Relaxed structures: Zr2SnPtSe8

In Zr2SnPtSe8, one Se atom in 32 (site 3 of 8) was replaced by P, S or As. All runs used one cell of 48 atoms, in which the atoms and the lattice relaxed.

Zr2SnPtSe8 (P3m1), relaxed in optPBE-vdW (VASP):
{"group": "P3m1", "cell": {"a": 3.825, "c": 24.567}, "sites": [["Pt", "1a", 0, 0, 0.7499], ["Se", "1b", "1/3", "2/3", 0.0572], ["Se", "1b", "1/3", "2/3", 0.3154], ["Se", "1b", "1/3", "2/3", 0.5732], ["Se", "1b", "1/3", "2/3", 0.8027], ["Se", "1c", "2/3", "1/3", 0.1862], ["Se", "1c", "2/3", "1/3", 0.4439], ["Se", "1c", "2/3", "1/3", 0.6969], ["Se", "1c", "2/3", "1/3", 0.9243], ["Sn", "1a", 0, 0, 0.9909], ["Zr", "1a", 0, 0, 0.2509], ["Zr", "1a", 0, 0, 0.5085]]}

Zr2SnPtSe8 (P3m1), relaxed in HSE06+D3(BJ) (our DFT code):
{"group": "P3m1", "cell": {"a": 3.725, "c": 22.973}, "sites": [["Pt", "1a", 0, 0, 0.7504], ["Se", "1b", "1/3", "2/3", 0.182], ["Se", "1b", "1/3", "2/3", 0.4413], ["Se", "1b", "1/3", "2/3", 0.6953], ["Se", "1b", "1/3", "2/3", 0.9202], ["Se", "1c", "2/3", "1/3", 0.058], ["Se", "1c", "2/3", "1/3", 0.3192], ["Se", "1c", "2/3", "1/3", 0.5785], ["Se", "1c", "2/3", "1/3", 0.8054], ["Sn", "1a", 0, 0, 0.9892], ["Zr", "1a", 0, 0, 0.2507], ["Zr", "1a", 0, 0, 0.5099]]}

P substituting for Se (site 3 of 8) in Zr2SnPtSe8 (P3m1), 1 in 32, relaxed in r2SCAN+D3(BJ) (our DFT code):
{"group": "P3m1", "cell": {"a": 7.553, "c": 23.561}, "sites": [["P", "1a", 0, 0, 0.5496], ["Pt", "1b", "1/3", "2/3", 0.2545], ["Pt", "3d", 0.3333, 0.1667, 0.2543], ["Se", "1a", 0, 0, 0.0781], ["Se", "1a", 0, 0, 0.3078], ["Se", "1a", 0, 0, 0.8138], ["Se", "1c", "2/3", "1/3", 0.2003], ["Se", "1c", "2/3", "1/3", 0.4225], ["Se", "1c", "2/3", "1/3", 0.6805], ["Se", "1c", "2/3", "1/3", 0.943], ["Se", "3d", 0.0008, 0.5004, 0.8134], ["Se", "3d", 0.0012, 0.5006, 0.5552], ["Se", "3d", 0.166, 0.332, 0.68], ["Se", "3d", 0.1667, 0.3334, 0.9431], ["Se", "3d", 0.1668, 0.3336, 0.2003], ["Se", "3d", 0.1679, 0.3358, 0.4215], ["Se", "3d", 0.5, 0, 0.078], ["Se", "3d", 0.5002, 0.0004, 0.308], ["Sn", "1b", "1/3", "2/3", 0.0104], ["Sn", "3d", 0.3333, 0.1667, 0.0104], ["Zr", "1b", "1/3", "2/3", 0.4898], ["Zr", "1b", "1/3", "2/3", 0.7461], ["Zr", "3d", 0.325, 0.1625, 0.4902], ["Zr", "3d", 0.3332, 0.1666, 0.7468]]}

P substituting for Se (site 3 of 8) in Zr2SnPtSe8 (P3m1), 1 in 32, relaxed in rVV10 (our DFT code):
{"group": "P3m1", "cell": {"a": 7.692, "c": 23.443}, "sites": [["P", "1a", 0, 0, 0.5503], ["Pt", "1b", "1/3", "2/3", 0.2522], ["Pt", "3d", 0.3333, 0.1666, 0.252], ["Se", "1a", 0, 0, 0.0816], ["Se", "1a", 0, 0, 0.3071], ["Se", "1a", 0, 0, 0.8159], ["Se", "1c", "2/3", "1/3", 0.1964], ["Se", "1c", "2/3", "1/3", 0.4218], ["Se", "1c", "2/3", "1/3", 0.6805], ["Se", "1c", "2/3", "1/3", 0.9417], ["Se", "3d", 0.0008, 0.5004, 0.8156], ["Se", "3d", 0.0009, 0.5005, 0.5563], ["Se", "3d", 0.166, 0.332, 0.6801], ["Se", "3d", 0.1667, 0.3334, 0.9417], ["Se", "3d", 0.1668, 0.3336, 0.1964], ["Se", "3d", 0.1681, 0.3362, 0.4205], ["Se", "3d", 0.5, 0, 0.0816], ["Se", "3d", 0.5003, 0.0005, 0.3074], ["Sn", "1b", "1/3", "2/3", 0.0113], ["Sn", "3d", 0.3333, 0.1667, 0.0113], ["Zr", "1b", "1/3", "2/3", 0.4902], ["Zr", "1b", "1/3", "2/3", 0.7472], ["Zr", "3d", 0.3237, 0.1618, 0.4906], ["Zr", "3d", 0.3332, 0.1666, 0.7479]]}

P substituting for Se (site 3 of 8) in Zr2SnPtSe8 (P3m1), 1 in 32, relaxed in optPBE-vdW (VASP):
{"group": "P3m1", "cell": {"a": 7.656, "c": 24.148}, "sites": [["P", "1a", 0, 0, 0.5485], ["Pt", "1b", "1/3", "2/3", 0.2546], ["Pt", "3d", 0.3333, 0.1667, 0.2545], ["Se", "1a", 0, 0, 0.0781], ["Se", "1a", 0, 0, 0.3077], ["Se", "1a", 0, 0, 0.8125], ["Se", "1c", "2/3", "1/3", 0.2006], ["Se", "1c", "2/3", "1/3", 0.4237], ["Se", "1c", "2/3", "1/3", 0.6812], ["Se", "1c", "2/3", "1/3", 0.9429], ["Se", "3d", 0.0007, 0.5003, 0.8122], ["Se", "3d", 0.0012, 0.5006, 0.5543], ["Se", "3d", 0.1661, 0.3322, 0.6809], ["Se", "3d", 0.1667, 0.3334, 0.9429], ["Se", "3d", 0.1668, 0.3335, 0.2006], ["Se", "3d", 0.168, 0.3359, 0.4225], ["Se", "3d", 0.5, 0, 0.0781], ["Se", "3d", 0.5002, 0.0004, 0.3079], ["Sn", "1b", "1/3", "2/3", 0.0104], ["Sn", "3d", 0.3333, 0.1667, 0.0103], ["Zr", "1b", "1/3", "2/3", 0.4899], ["Zr", "1b", "1/3", "2/3", 0.746], ["Zr", "3d", 0.3245, 0.1622, 0.4903], ["Zr", "3d", 0.3333, 0.1666, 0.7466]]}

S substituting for Se (site 3 of 8) in Zr2SnPtSe8 (P3m1), 1 in 32, relaxed in r2SCAN+D3(BJ) (our DFT code):
{"group": "P3m1", "cell": {"a": 7.54, "c": 23.92}, "sites": [["Pt", "1b", "1/3", "2/3", 0.2509], ["Pt", "3d", 0.3334, 0.1667, 0.251], ["S", "1a", 0, 0, 0.55], ["Se", "1a", 0, 0, 0.0757], ["Se", "1a", 0, 0, 0.3042], ["Se", "1a", 0, 0, 0.8146], ["Se", "1c", "2/3", "1/3", 0.1977], ["Se", "1c", "2/3", "1/3", 0.4265], ["Se", "1c", "2/3", "1/3", 0.6831], ["Se", "1c", "2/3", "1/3", 0.9426], ["Se", "3d", 0, 0.5, 0.3042], ["Se", "3d", 0.0004, 0.5002, 0.8144], ["Se", "3d", 0.1663, 0.3327, 0.6828], ["Se", "3d", 0.1666, 0.3333, 0.1977], ["Se", "3d", 0.1667, 0.3334, 0.9426], ["Se", "3d", 0.1671, 0.3342, 0.4257], ["Se", "3d", 0.5, 0.0001, 0.0758], ["Se", "3d", 0.5001, 0.0001, 0.5576], ["Sn", "1b", "1/3", "2/3", 0.0092], ["Sn", "3d", "1/3", "1/6", 0.0091], ["Zr", "1b", "1/3", "2/3", 0.4914], ["Zr", "1b", "1/3", "2/3", 0.7483], ["Zr", "3d", 0.3307, 0.1654, 0.4923], ["Zr", "3d", 0.3333, 0.1666, 0.7487]]}

S substituting for Se (site 3 of 8) in Zr2SnPtSe8 (P3m1), 1 in 32, relaxed in rVV10 (our DFT code):
{"group": "P3m1", "cell": {"a": 7.677, "c": 23.693}, "sites": [["Pt", "1b", "1/3", "2/3", 0.2496], ["Pt", "3d", 0.3334, 0.1667, 0.2496], ["S", "1a", 0, 0, 0.5499], ["Se", "1a", 0, 0, 0.0801], ["Se", "1a", 0, 0, 0.3048], ["Se", "1a", 0, 0, 0.8166], ["Se", "1c", "2/3", "1/3", 0.1945], ["Se", "1c", "2/3", "1/3", 0.4244], ["Se", "1c", "2/3", "1/3", 0.6823], ["Se", "1c", "2/3", "1/3", 0.9415], ["Se", "3d", 0, 0.5, 0.3048], ["Se", "3d", 0.0004, 0.5002, 0.8163], ["Se", "3d", 0.1663, 0.3326, 0.6819], ["Se", "3d", 0.1667, 0.3333, 0.1944], ["Se", "3d", 0.1667, 0.3334, 0.9415], ["Se", "3d", 0.1671, 0.3343, 0.4235], ["Se", "3d", 0.5, 0.0001, 0.08], ["Se", "3d", 0.5001, 0.0001, 0.5582], ["Sn", "1b", "1/3", "2/3", 0.0105], ["Sn", "3d", 0.3333, 0.1667, 0.0105], ["Zr", "1b", "1/3", "2/3", 0.4907], ["Zr", "1b", "1/3", "2/3", 0.7489], ["Zr", "3d", 0.3305, 0.1652, 0.4919], ["Zr", "3d", 0.3332, 0.1666, 0.7492]]}

S substituting for Se (site 3 of 8) in Zr2SnPtSe8 (P3m1), 1 in 32, relaxed in optPBE-vdW (VASP):
{"group": "P3m1", "cell": {"a": 7.642, "c": 24.551}, "sites": [["Pt", "1b", "1/3", "2/3", 0.2506], ["Pt", "3d", 0.3334, 0.1667, 0.2506], ["S", "1a", 0, 0, 0.5491], ["Se", "1a", 0, 0, 0.0756], ["Se", "1a", 0, 0, 0.3037], ["Se", "1a", 0, 0, 0.8135], ["Se", "1c", "2/3", "1/3", 0.1977], ["Se", "1c", "2/3", "1/3", 0.428], ["Se", "1c", "2/3", "1/3", 0.6841], ["Se", "1c", "2/3", "1/3", 0.9425], ["Se", "3d", 0.0001, 0.5, 0.3037], ["Se", "3d", 0.0004, 0.5002, 0.8133], ["Se", "3d", 0.1664, 0.3327, 0.6838], ["Se", "3d", 0.1666, 0.3333, 0.1976], ["Se", "3d", 0.1667, 0.3334, 0.9425], ["Se", "3d", 0.1671, 0.3343, 0.4273], ["Se", "3d", 0.5, 0.0001, 0.0757], ["Se", "3d", 0.5001, 0.0001, 0.5571], ["Sn", "1b", "1/3", "2/3", 0.009], ["Sn", "3d", 0.3333, "1/6", 0.009], ["Zr", "1b", "1/3", "2/3", 0.4918], ["Zr", "1b", "1/3", "2/3", 0.7483], ["Zr", "3d", 0.3307, 0.1653, 0.4929], ["Zr", "3d", 0.3333, 0.1666, 0.7486]]}

S substituting for Se (site 3 of 8) in Zr2SnPtSe8 (P3m1), 1 in 32, relaxed in HSE06+D3(BJ) (our DFT code):
{"group": "P3m1", "cell": {"a": 7.445, "c": 22.942}, "sites": [["Pt", "1b", "1/3", "2/3", 0.25], ["Pt", "3d", 0.3334, 0.1667, 0.2501], ["S", "1a", 0, 0, 0.5518], ["Se", "1a", 0, 0, 0.0798], ["Se", "1a", 0, 0, 0.3053], ["Se", "1a", 0, 0, 0.818], ["Se", "1c", "2/3", "1/3", 0.195], ["Se", "1c", "2/3", "1/3", 0.4226], ["Se", "1c", "2/3", "1/3", 0.6806], ["Se", "1c", "2/3", "1/3", 0.9416], ["Se", "3d", 0.0001, 0.5, 0.3052], ["Se", "3d", 0.0009, 0.5005, 0.8176], ["Se", "3d", 0.166, 0.3321, 0.6801], ["Se", "3d", 0.1666, 0.3333, 0.1949], ["Se", "3d", 0.1668, 0.3336, 0.9417], ["Se", "3d", 0.1671, 0.3341, 0.4219], ["Se", "3d", 0.5001, 0.0001, 0.5596], ["Se", "3d", 0.5001, 0.0003, 0.0798], ["Sn", "1b", "1/3", "2/3", 0.0108], ["Sn", "3d", 0.3333, 0.1667, 0.0107], ["Zr", "1b", "1/3", "2/3", 0.4903], ["Zr", "1b", "1/3", "2/3", 0.7484], ["Zr", "3d", 0.3309, 0.1654, 0.4913], ["Zr", "3d", 0.3332, 0.1666, 0.749]]}

As substituting for Se (site 3 of 8) in Zr2SnPtSe8 (P3m1), 1 in 32, relaxed in r2SCAN+D3(BJ) (our DFT code):
{"group": "P3m1", "cell": {"a": 7.555, "c": 23.609}, "sites": [["As", "1a", 0, 0, 0.555], ["Pt", "1b", "1/3", "2/3", 0.2538], ["Pt", "3d", 0.3333, 0.1666, 0.2537], ["Se", "1a", 0, 0, 0.0778], ["Se", "1a", 0, 0, 0.3071], ["Se", "1a", 0, 0, 0.8139], ["Se", "1c", "2/3", "1/3", 0.1998], ["Se", "1c", "2/3", "1/3", 0.4222], ["Se", "1c", "2/3", "1/3", 0.6809], ["Se", "1c", "2/3", "1/3", 0.9431], ["Se", "3d", 0.001, 0.5005, 0.8136], ["Se", "3d", 0.0015, 0.5007, 0.5552], ["Se", "3d", 0.1659, 0.3318, 0.6805], ["Se", "3d", 0.1667, 0.3334, 0.9432], ["Se", "3d", 0.1667, 0.3335, 0.1998], ["Se", "3d", 0.1674, 0.3348, 0.4218], ["Se", "3d", 0.5, 0, 0.0778], ["Se", "3d", 0.5001, 0.0002, 0.3072], ["Sn", "1b", "1/3", "2/3", 0.0103], ["Sn", "3d", 0.3333, 0.1667, 0.0103], ["Zr", "1b", "1/3", "2/3", 0.4896], ["Zr", "1b", "1/3", "2/3", 0.7464], ["Zr", "3d", 0.3288, 0.1644, 0.4898], ["Zr", "3d", 0.3334, 0.1667, 0.7472]]}

As substituting for Se (site 3 of 8) in Zr2SnPtSe8 (P3m1), 1 in 32, relaxed in rVV10 (our DFT code):
{"group": "P3m1", "cell": {"a": 7.694, "c": 23.487}, "sites": [["As", "1a", 0, 0, 0.5562], ["Pt", "1b", "1/3", "2/3", 0.2513], ["Pt", "3d", 0.3333, 0.1666, 0.2512], ["Se", "1a", 0, 0, 0.0815], ["Se", "1a", 0, 0, 0.3064], ["Se", "1a", 0, 0, 0.8162], ["Se", "1c", "2/3", "1/3", 0.1958], ["Se", "1c", "2/3", "1/3", 0.4212], ["Se", "1c", "2/3", "1/3", 0.6811], ["Se", "1c", "2/3", "1/3", 0.9418], ["Se", "3d", 0.0011, 0.5005, 0.8159], ["Se", "3d", 0.0013, 0.5006, 0.5561], ["Se", "3d", 0.1658, 0.3316, 0.6806], ["Se", "3d", 0.1668, 0.3335, 0.1957], ["Se", "3d", 0.1668, 0.3335, 0.9419], ["Se", "3d", 0.1675, 0.335, 0.4207], ["Se", "3d", 0.5, 0.0001, 0.0815], ["Se", "3d", 0.5001, 0.0002, 0.3065], ["Sn", "1b", "1/3", "2/3", 0.0114], ["Sn", "3d", 0.3333, 0.1667, 0.0113], ["Zr", "1b", "1/3", "2/3", 0.4899], ["Zr", "1b", "1/3", "2/3", 0.7475], ["Zr", "3d", 0.3282, 0.1641, 0.4899], ["Zr", "3d", 0.3334, 0.1667, 0.7485]]}

As substituting for Se (site 3 of 8) in Zr2SnPtSe8 (P3m1), 1 in 32, relaxed in optPBE-vdW (VASP):
{"group": "P3m1", "cell": {"a": 7.659, "c": 24.174}, "sites": [["As", "1a", 0, 0, 0.5543], ["Pt", "1b", "1/3", "2/3", 0.2541], ["Pt", "3d", 0.3333, 0.1666, 0.254], ["Se", "1a", 0, 0, 0.0778], ["Se", "1a", 0, 0, 0.3072], ["Se", "1a", 0, 0, 0.8127], ["Se", "1c", "2/3", "1/3", 0.2002], ["Se", "1c", "2/3", "1/3", 0.4233], ["Se", "1c", "2/3", "1/3", 0.6816], ["Se", "1c", "2/3", "1/3", 0.9428], ["Se", "3d", 0.0009, 0.5004, 0.8124], ["Se", "3d", 0.0015, 0.5007, 0.5543], ["Se", "3d", 0.166, 0.332, 0.6812], ["Se", "3d", 0.1667, 0.3334, 0.9428], ["Se", "3d", 0.1667, 0.3335, 0.2002], ["Se", "3d", 0.1674, 0.3348, 0.4229], ["Se", "3d", 0.5, 0, 0.0778], ["Se", "3d", 0.5001, 0.0002, 0.3074], ["Sn", "1b", "1/3", "2/3", 0.0102], ["Sn", "3d", 0.3333, 0.1667, 0.0101], ["Zr", "1b", "1/3", "2/3", 0.4898], ["Zr", "1b", "1/3", "2/3", 0.7462], ["Zr", "3d", 0.3287, 0.1643, 0.4899], ["Zr", "3d", 0.3334, 0.1667, 0.747]]}
